Relaxed structures: Ti3MoN2

Biaxial strain was applied to Ti3MoN2 in the (100) plane. Positive strain is tensile. Indices refer to the conventional cell of the ordered crystal (Imm2). On the tetragonal axes of the simpler crystal in which Ti and Mo aren't told apart, (100) is of the type {100}. The atoms and the rest of the lattice relaxed, so that the only stress is the imposed one.

Ti3MoN2 (Imm2), -1% biaxial strain in the (100) plane, relaxed in r2SCAN (VASP):
{"group": "Imm2", "cell": {"a": 4.134, "b": 4.211, "c": 8.51}, "sites": [["Mo", "2b", 0, 0.5, 0.0115], ["N", "2a", 0, 0, 0.9979], ["N", "2b", 0, 0.5, 0.2543], ["Ti", "2a", 0, 0, 0.2397], ["Ti", "2a", 0, 0, 0.76], ["Ti", "2b", 0, 0.5, 0.4866]]}

Ti3MoN2 (Imm2), -1% biaxial strain in the (100) plane, relaxed in PBEsol (VASP):
{"group": "Imm2", "cell": {"a": 4.106, "b": 4.165, "c": 8.45}, "sites": [["Mo", "2b", 0, 0.5, 0.0126], ["N", "2a", 0, 0, 0.9979], ["N", "2b", 0, 0.5, 0.2539], ["Ti", "2a", 0, 0, 0.2391], ["Ti", "2a", 0, 0, 0.7601], ["Ti", "2b", 0, 0.5, 0.4865]]}

Ti3MoN2 (Imm2), -2% biaxial strain in the (100) plane, relaxed in r2SCAN (VASP):
{"group": "Imm2", "cell": {"a": 4.092, "b": 4.257, "c": 8.424}, "sites": [["Mo", "2b", 0, 0.5, 0.0072], ["N", "2a", 0, 0, 0.9996], ["N", "2b", 0, 0.5, 0.2529], ["Ti", "2a", 0, 0, 0.2434], ["Ti", "2a", 0, 0, 0.7597], ["Ti", "2b", 0, 0.5, 0.4872]]}

Ti3MoN2 (Imm2), -2% biaxial strain in the (100) plane, relaxed in PBEsol (VASP):
{"group": "Imm2", "cell": {"a": 4.064, "b": 4.201, "c": 8.365}, "sites": [["Mo", "2b", 0, 0.5, 0.0094], ["N", "2a", 0, 0, 0.999], ["N", "2b", 0, 0.5, 0.253], ["Ti", "2a", 0, 0, 0.242], ["Ti", "2a", 0, 0, 0.7594], ["Ti", "2b", 0, 0.5, 0.4872]]}

Ti3MoN2 (Imm2), -3% biaxial strain in the (100) plane, relaxed in r2SCAN (VASP):
{"group": "Imm2", "cell": {"a": 4.051, "b": 4.305, "c": 8.338}, "sites": [["Mo", "2b", 0, 0.5, 0.0023], ["N", "2a", 0, 0, 0.0016], ["N", "2b", 0, 0.5, 0.2514], ["Ti", "2a", 0, 0, 0.2477], ["Ti", "2a", 0, 0, 0.7589], ["Ti", "2b", 0, 0.5, 0.4882]]}

Ti3MoN2 (Imm2), -3% biaxial strain in the (100) plane, relaxed in PBEsol (VASP):
{"group": "Imm2", "cell": {"a": 4.023, "b": 4.24, "c": 8.279}, "sites": [["Mo", "2b", 0, 0.5, 0.0058], ["N", "2a", 0, 0, 0.0003], ["N", "2b", 0, 0.5, 0.252], ["Ti", "2a", 0, 0, 0.2452], ["Ti", "2a", 0, 0, 0.7586], ["Ti", "2b", 0, 0.5, 0.4881]]}

Ti3MoN2 (Imm2), -3% biaxial strain in the (100) plane, other dimensions held, relaxed in r2SCAN (VASP):
{"group": "Imm2", "cell": {"a": 4.051, "b": 4.169, "c": 8.338}, "sites": [["Mo", "2b", 0, 0.5, 0.0062], ["N", "2a", 0, 0, 0.9992], ["N", "2b", 0, 0.5, 0.2533], ["Ti", "2a", 0, 0, 0.2445], ["Ti", "2a", 0, 0, 0.7575], ["Ti", "2b", 0, 0.5, 0.4892]]}

Ti3MoN2 (Imm2), -3% biaxial strain in the (100) plane, other dimensions held, relaxed in PBEsol (VASP):
{"group": "Imm2", "cell": {"a": 4.023, "b": 4.132, "c": 8.279}, "sites": [["Mo", "2b", 0, 0.5, 0.0079], ["N", "2a", 0, 0, 0.9989], ["N", "2b", 0, 0.5, 0.2533], ["Ti", "2a", 0, 0, 0.2435], ["Ti", "2a", 0, 0, 0.7574], ["Ti", "2b", 0, 0.5, 0.4891]]}
